Relaxed structures: Cd4SeTe3

One point defect at a time was put into Cd4SeTe3: Cd vacancy (site 6 of 8); Cd vacancy (site 8 of 8). The perfect cell has 32 atoms. Its lattice was held, and the atoms relaxed.

Cd4SeTe3 (Pm), relaxed in r2SCAN:
{"group": "Pm", "cell": {"a": 7.9, "b": 4.565, "c": 15.127, "beta": 100.09}, "sites": [["Cd", "1a", 0.2373, 0, 0.7537], ["Cd", "1a", 0.5167, 0, 0.5101], ["Cd", "1a", 0.7504, 0, 0.2483], ["Cd", "1a", 0.9964, 0, 0.9865], ["Cd", "1b", 0.2507, 0.5, 0.2511], ["Cd", "1b", 0.4982, 0.5, 0.9983], ["Cd", "1b", 0.7613, 0.5, 0.7469], ["Cd", "1b", 0.9883, 0.5, 0.5051], ["Se", "1a", 0.9312, 0, 0.8065], ["Se", "1b", 0.6899, 0.5, 0.5667], ["Te", "1a", 0.1876, 0, 0.5645], ["Te", "1a", 0.4424, 0, 0.3184], ["Te", "1a", 0.6904, 0, 0.0596], ["Te", "1b", 0.1823, 0.5, 0.0593], ["Te", "1b", 0.4399, 0.5, 0.8095], ["Te", "1b", 0.937, 0.5, 0.3155]]}

Cd4SeTe3 (Pm), relaxed in PBEsol:
{"group": "Pm", "cell": {"a": 7.821, "b": 4.52, "c": 14.974, "beta": 100.09}, "sites": [["Cd", "1a", 0.2374, 0, 0.7537], ["Cd", "1a", 0.5166, 0, 0.5099], ["Cd", "1a", 0.7504, 0, 0.2482], ["Cd", "1a", 0.9966, 0, 0.9867], ["Cd", "1b", 0.2507, 0.5, 0.2511], ["Cd", "1b", 0.4981, 0.5, 0.9983], ["Cd", "1b", 0.7611, 0.5, 0.747], ["Cd", "1b", 0.9885, 0.5, 0.5051], ["Se", "1a", 0.9312, 0, 0.8067], ["Se", "1b", 0.6898, 0.5, 0.5665], ["Te", "1a", 0.1879, 0, 0.5644], ["Te", "1a", 0.4423, 0, 0.3183], ["Te", "1a", 0.6904, 0, 0.0595], ["Te", "1b", 0.1823, 0.5, 0.0596], ["Te", "1b", 0.4398, 0.5, 0.8095], ["Te", "1b", 0.937, 0.5, 0.3155]]}

Cd4SeTe3 (Pm), relaxed in r2SCAN+rVV10:
{"group": "Pm", "cell": {"a": 7.852, "b": 4.538, "c": 15.037, "beta": 100.1}, "sites": [["Cd", "1a", 0.2373, 0, 0.7538], ["Cd", "1a", 0.517, 0, 0.5104], ["Cd", "1a", 0.7504, 0, 0.2482], ["Cd", "1a", 0.9964, 0, 0.9862], ["Cd", "1b", 0.2509, 0.5, 0.2511], ["Cd", "1b", 0.4979, 0.5, 0.9983], ["Cd", "1b", 0.7615, 0.5, 0.7469], ["Cd", "1b", 0.988, 0.5, 0.5051], ["Se", "1a", 0.9308, 0, 0.8063], ["Se", "1b", 0.6896, 0.5, 0.5667], ["Te", "1a", 0.1877, 0, 0.5645], ["Te", "1a", 0.4426, 0, 0.3187], ["Te", "1a", 0.6906, 0, 0.0595], ["Te", "1b", 0.182, 0.5, 0.0595], ["Te", "1b", 0.4401, 0.5, 0.8094], ["Te", "1b", 0.937, 0.5, 0.3155]]}

A neutral Cd vacancy (site 6 of 8) in Cd4SeTe3 (Pm), 32-atom cell, relaxed in r2SCAN:
31
Lattice="-7.8999 4.5652 0.0042 -7.8999 -4.5652 0.0042 5.2586 0 14.8903" pbc="T T T"
Te -6.634 -2.283 0.914
Te -10.496 -0.005 0.925
Te -2.596 0.005 0.92
Te -6.619 2.283 0.898
Cd -6.668 -2.283 3.788
Cd -10.445 -0.114 3.771
Cd -2.545 0.114 3.767
Cd -6.549 2.283 3.78
Te -9.226 2.283 4.713
Te -13.111 0.014 4.764
Te -5.211 -0.014 4.759
Te -9.182 -2.283 5.038
Cd -1.359 -2.283 7.588
Cd -5.186 0.087 7.677
Cd -5.186 4.478 7.677
Te -7.967 -0.15 8.3
Te -0.067 0.15 8.296
Se -3.941 -2.283 8.401
Se -3.873 2.283 8.402
Cd -3.907 2.283 11.021
Cd -3.855 -2.283 11.069
Cd -8.048 -0.015 11.099
Cd -0.148 0.015 11.094
Te -6.576 -2.283 12.036
Se -10.591 -0.009 11.996
Se -2.691 0.009 11.992
Te -6.617 2.283 12.038
Cd -10.53 -0.001 14.66
Cd -2.63 0.001 14.656
Cd -6.604 -2.283 14.85
Cd 1.284 -2.283 14.864

A neutral Cd vacancy (site 6 of 8) in Cd4SeTe3 (Pm), 32-atom cell, relaxed in PBEsol:
31
Lattice="-7.8213 4.5203 0.0043 -7.8213 -4.5203 0.0043 5.2061 0 14.7399" pbc="T T T"
Te -6.566 -2.26 0.914
Te -10.386 -0.007 0.926
Te -2.565 0.007 0.922
Te -6.553 2.26 0.893
Cd -10.333 -0.126 3.747
Cd -2.511 0.126 3.742
Cd -6.485 2.26 3.745
Cd -6.623 -2.26 3.761
Te -12.981 0.018 4.717
Te -5.16 -0.018 4.713
Te -9.136 2.26 4.674
Te -9.093 -2.26 5.061
Cd -1.325 -2.26 7.523
Cd -5.149 0.09 7.601
Cd -5.149 4.43 7.601
Te -7.906 -0.19 8.19
Te -0.085 0.19 8.185
Se -3.901 -2.26 8.304
Se -3.809 2.26 8.293
Cd -3.819 -2.26 10.95
Cd -3.873 2.26 10.897
Cd -7.965 -0.016 10.967
Cd -0.144 0.016 10.963
Te -6.51 -2.26 11.91
Se -10.484 -0.011 11.87
Se -2.663 0.011 11.866
Te -6.553 2.26 11.908
Cd -10.423 0.001 14.512
Cd -2.602 -0.001 14.507
Cd -6.536 -2.26 14.699
Cd 1.276 -2.26 14.713

A neutral Cd vacancy (site 8 of 8) in Cd4SeTe3 (Pm), 32-atom cell, relaxed in r2SCAN:
31
Lattice="-7.8999 4.5652 0.0042 -7.8999 -4.5652 0.0042 5.2586 0 14.8903" pbc="T T T"
Cd -11.783 -2.163 0.038
Cd -11.783 2.163 0.038
Te -6.594 -2.267 0.901
Te -2.622 0 0.916
Te -6.594 2.267 0.901
Te -10.463 0 1.236
Cd -6.627 -2.352 3.786
Cd -2.543 0 3.766
Cd -6.627 2.352 3.786
Te -9.335 -2.107 4.603
Te -9.335 2.107 4.603
Te -12.974 0 4.658
Te -5.25 0 4.712
Cd -1.439 -2.285 7.412
Cd -1.439 2.285 7.412
Cd -13.075 0 7.49
Cd -5.164 0 7.571
Se -3.947 -2.29 8.418
Te -7.92 0 8.397
Te -0.023 0 8.375
Se -3.947 2.29 8.418
Cd -3.852 -2.285 11.103
Cd -3.852 2.285 11.103
Cd -8.023 0 11.225
Cd -0.117 0 11.226
Se -10.576 0 12.036
Se -2.68 0 12.029
Te -6.556 -2.276 12.091
Te -6.556 2.276 12.091
Cd -10.531 0 14.737
Cd -2.761 0 14.725

A neutral Cd vacancy (site 8 of 8) in Cd4SeTe3 (Pm), 32-atom cell, relaxed in PBEsol:
31
Lattice="-7.8213 4.5203 0.0043 -7.8213 -4.5203 0.0043 5.2061 0 14.7399" pbc="T T T"
Cd -11.662 -2.132 0.051
Cd -11.662 2.132 0.051
Te -6.53 -2.242 0.904
Te -2.598 0 0.918
Te -6.53 2.242 0.904
Te -10.361 0 1.289
Cd -2.502 0 3.746
Cd -6.569 -2.342 3.763
Cd -6.569 2.342 3.763
Te -9.265 -2.042 4.531
Te -9.265 2.042 4.531
Te -12.792 0 4.579
Te -5.198 0 4.655
Cd -1.423 -2.264 7.316
Cd -1.423 2.264 7.316
Cd -12.942 0 7.388
Cd -5.113 0 7.485
Se -3.907 -2.269 8.325
Te -7.841 0 8.306
Te -0.019 0 8.274
Se -3.907 2.269 8.325
Cd -3.818 -2.26 10.988
Cd -3.818 2.26 10.988
Cd -7.943 0 11.109
Cd -0.112 0 11.104
Se -10.474 0 11.917
Se -2.653 0 11.916
Te -6.491 -2.252 11.979
Te -6.491 2.252 11.979
Cd -10.427 0 14.594
Cd -2.748 0 14.591

A neutral Cd vacancy (site 8 of 8) in Cd4SeTe3 (Pm), 32-atom cell, relaxed in r2SCAN+rVV10:
31
Lattice="-7.8523 4.5383 0.0051 -7.8523 -4.5383 0.0051 5.2252 0 14.8006" pbc="T T T"
Cd -11.709 -2.141 0.049
Cd -11.709 2.141 0.049
Te -6.557 -2.249 0.901
Te -2.607 0 0.917
Te -6.557 2.249 0.901
Te -10.4 0 1.277
Cd -6.592 -2.346 3.773
Cd -2.515 0 3.755
Cd -6.592 2.346 3.773
Te -9.295 -2.063 4.56
Te -12.86 0 4.611
Te -9.295 2.063 4.56
Te -5.217 0 4.681
Cd -1.433 -2.273 7.355
Cd -12.994 0 7.432
Cd -1.433 2.273 7.355
Cd -5.133 0 7.525
Te -7.874 0 8.346
Te -0.022 0 8.315
Se -3.926 -2.278 8.364
Se -3.926 2.278 8.364
Cd -3.829 -2.271 11.034
Cd -3.829 2.271 11.034
Cd -7.977 0 11.16
Cd -0.115 0 11.157
Te -6.514 -2.261 12.026
Se -10.518 0 11.964
Se -2.666 0 11.958
Te -6.514 2.261 12.026
Cd -10.469 0 14.65
Cd -2.762 0 14.639
